Relaxed structures: YScAg4

Films of YScAg4 were cut with (110) or (101) faces. Each has the bulk's composition, and bare surfaces. The in-plane lattice was held at the bulk's, and all atoms relaxed.

YScAg4 (P4/mmm), relaxed in PBEsol:
{"group": "P4/mmm", "cell": {"a": 3.582, "c": 9.002}, "sites": [["Ag", "2g", 0, 0, 0.3395], ["Ag", "2h", 0.5, 0.5, 0.1806], ["Sc", "1d", 0.5, 0.5, 0.5], ["Y", "1a", 0, 0, 0]]}

YScAg4 (P4/mmm), relaxed in r2SCAN+rVV10:
{"group": "P4/mmm", "cell": {"a": 3.595, "c": 9.078}, "sites": [["Ag", "2g", 0, 0, 0.3397], ["Ag", "2h", 0.5, 0.5, 0.1813], ["Sc", "1d", 0.5, 0.5, 0.5], ["Y", "1a", 0, 0, 0]]}

The (110) surface of YScAg4 (P4/mmm), 10.1 Å film, relaxed in r2SCAN:
24
Lattice="9.1143 0 0 0 5.1156 0 0 0 20.5955" pbc="T T F"
Y 0 2.558 6.267
Ag 1.634 0 6.539
Ag 7.481 0 6.539
Sc 4.557 0 6.552
Ag 3.107 2.558 6.562
Ag 6.007 2.558 6.562
Y 0 0 8.998
Ag 1.577 2.558 8.959
Sc 4.557 2.558 9.024
Ag 7.538 2.558 8.959
Ag 3.091 0 9.083
Ag 6.023 0 9.083
Ag 3.091 2.558 11.513
Ag 6.023 2.558 11.513
Ag 1.577 0 11.636
Sc 4.557 0 11.572
Ag 7.538 0 11.636
Y 0 2.558 11.598
Ag 3.107 0 14.033
Ag 6.007 0 14.033
Sc 4.557 2.558 14.044
Ag 1.634 2.558 14.056
Ag 7.481 2.558 14.056
Y 0 0 14.329

The (110) surface of YScAg4 (P4/mmm), 10.1 Å film, relaxed in PBEsol:
24
Lattice="9.0022 0 0 0 5.0652 0 0 0 20.5955" pbc="T T F"
Y 0 2.533 6.306
Ag 1.604 0 6.586
Sc 4.501 0 6.581
Ag 7.398 0 6.586
Ag 3.067 2.533 6.596
Ag 5.935 2.533 6.596
Y 0 0 9.019
Ag 1.552 2.533 8.967
Sc 4.501 2.533 9.034
Ag 7.45 2.533 8.967
Ag 3.051 0 9.097
Ag 5.951 0 9.097
Ag 3.051 2.533 11.499
Ag 5.951 2.533 11.499
Ag 1.552 0 11.629
Sc 4.501 0 11.562
Ag 7.45 0 11.629
Y 0 2.533 11.576
Ag 3.067 0 14
Ag 5.935 0 14
Ag 1.604 2.533 14.009
Sc 4.501 2.533 14.015
Ag 7.398 2.533 14.009
Y 0 0 14.289

The (110) surface of YScAg4 (P4/mmm), 10.1 Å film, relaxed in r2SCAN+rVV10:
24
Lattice="9.0779 0 0 0 5.0846 0 0 0 20.5955" pbc="T T F"
Y 0 2.542 6.271
Ag 1.628 0 6.567
Sc 4.539 0 6.556
Ag 7.45 0 6.567
Ag 3.093 2.542 6.583
Ag 5.985 2.542 6.583
Y 0 0 9.008
Ag 1.571 2.542 8.964
Sc 4.539 2.542 9.03
Ag 7.507 2.542 8.964
Ag 3.077 0 9.092
Ag 6.001 0 9.092
Ag 3.077 2.542 11.503
Ag 6.001 2.542 11.503
Ag 1.571 0 11.631
Sc 4.539 0 11.566
Ag 7.507 0 11.631
Y 0 2.542 11.587
Ag 3.093 0 14.013
Ag 5.985 0 14.013
Ag 1.628 2.542 14.028
Sc 4.539 2.542 14.039
Ag 7.45 2.542 14.028
Y 0 0 14.324

The (101) surface of YScAg4 (P4/mmm), 10.0 Å film, relaxed in r2SCAN:
18
Lattice="9.8059 0 0 0 3.6173 0 0 0 21.9153" pbc="T T F"
Ag 5.525 0 6.638
Ag 0.955 1.809 6.617
Y 8.505 0 7.433
Sc 3.6 1.809 7.743
Ag 6.356 1.809 8.649
Ag 1.546 0 8.74
Ag 9.306 1.809 9.79
Ag 4.289 0 9.905
Y 7.133 0 10.958
Sc 2.23 1.809 10.958
Ag 0.171 0 12.011
Ag 4.961 1.809 12.126
Ag 2.914 0 13.175
Ag 7.91 1.809 13.266
Sc 0.86 1.809 14.173
Y 5.761 0 14.482
Ag 8.741 0 15.277
Ag 3.505 1.809 15.299

The (101) surface of YScAg4 (P4/mmm), 10.0 Å film, relaxed in PBEsol:
18
Lattice="9.6885 0 0 0 3.5817 0 0 0 21.9153" pbc="T T F"
Ag 5.476 0 6.687
Ag 0.948 1.791 6.672
Y 8.403 0 7.466
Sc 3.556 1.791 7.765
Ag 6.283 1.791 8.686
Ag 1.526 0 8.775
Ag 9.189 1.791 9.794
Ag 4.243 0 9.907
Y 7.048 0 10.958
Sc 2.203 1.791 10.958
Ag 0.164 0 12.008
Ag 4.906 1.791 12.121
Ag 2.881 0 13.141
Ag 7.812 1.791 13.229
Sc 0.85 1.791 14.15
Y 5.692 0 14.45
Ag 8.619 0 15.228
Ag 3.459 1.791 15.244

The (101) surface of YScAg4 (P4/mmm), 10.0 Å film, relaxed in r2SCAN+rVV10:
18
Lattice="9.7639 0 0 0 3.5953 0 0 0 21.9153" pbc="T T F"
Ag 0.955 1.798 6.636
Ag 5.504 0 6.655
Y 8.463 0 7.441
Sc 3.579 1.798 7.752
Ag 6.322 1.798 8.667
Ag 1.533 0 8.758
Ag 9.263 1.798 9.793
Ag 4.272 0 9.91
Y 7.103 0 10.958
Sc 2.221 1.798 10.958
Ag 0.169 0 12.005
Ag 4.942 1.798 12.122
Ag 2.908 0 13.157
Ag 7.883 1.798 13.249
Sc 0.862 1.798 14.163
Y 5.742 0 14.474
Ag 8.701 0 15.261
Ag 3.487 1.798 15.279
